Relaxed structures: MnCo4Al5

A uniaxial stress strained MnCo4Al5 along [100]. Positive strain is tensile. The atoms and the rest of the lattice relaxed, so that the only stress is the imposed one.

MnCo4Al5 (P4/mmm), -0.75% uniaxial strain along [100], spin-polarized, relaxed in PBEsol (VASP):
{"group": "Pmmm", "cell": {"a": 2.798, "b": 2.824, "c": 14.494}, "sites": [["Al", "1h", 0.5, 0.5, 0.5], ["Al", "2t", 0.5, 0.5, 0.109], ["Al", "2t", 0.5, 0.5, 0.3042], ["Co", "2q", 0, 0, 0.2067], ["Co", "2q", 0, 0, 0.4023], ["Mn", "1a", 0, 0, 0]]}

MnCo4Al5 (P4/mmm), +0.75% uniaxial strain along [100], spin-polarized, relaxed in PBEsol (VASP):
{"group": "Pmmm", "cell": {"a": 2.814, "b": 2.841, "c": 14.415}, "sites": [["Al", "1h", 0.5, 0.5, 0.5], ["Al", "2t", 0.5, 0.5, 0.1089], ["Al", "2t", 0.5, 0.5, 0.3042], ["Co", "2q", 0, 0, 0.2065], ["Co", "2q", 0, 0, 0.4022], ["Mn", "1a", 0, 0, 0]]}

MnCo4Al5 (P4/mmm), +1.5% uniaxial strain along [100], spin-polarized, relaxed in PBEsol (VASP):
{"group": "Pmmm", "cell": {"a": 2.809, "b": 2.862, "c": 14.375}, "sites": [["Al", "1h", 0.5, 0.5, 0.5], ["Al", "2t", 0.5, 0.5, 0.1089], ["Al", "2t", 0.5, 0.5, 0.3041], ["Co", "2q", 0, 0, 0.2064], ["Co", "2q", 0, 0, 0.4022], ["Mn", "1a", 0, 0, 0]]}

MnCo4Al5 (P4/mmm), +1.5% uniaxial strain along [100], other dimensions held, spin-polarized, relaxed in PBEsol (VASP):
{"group": "Pmmm", "cell": {"a": 2.82, "b": 2.862, "c": 14.452}, "sites": [["Al", "1h", 0.5, 0.5, 0.5], ["Al", "2t", 0.5, 0.5, 0.1091], ["Al", "2t", 0.5, 0.5, 0.3042], ["Co", "2q", 0, 0, 0.2066], ["Co", "2q", 0, 0, 0.4023], ["Mn", "1a", 0, 0, 0]]}
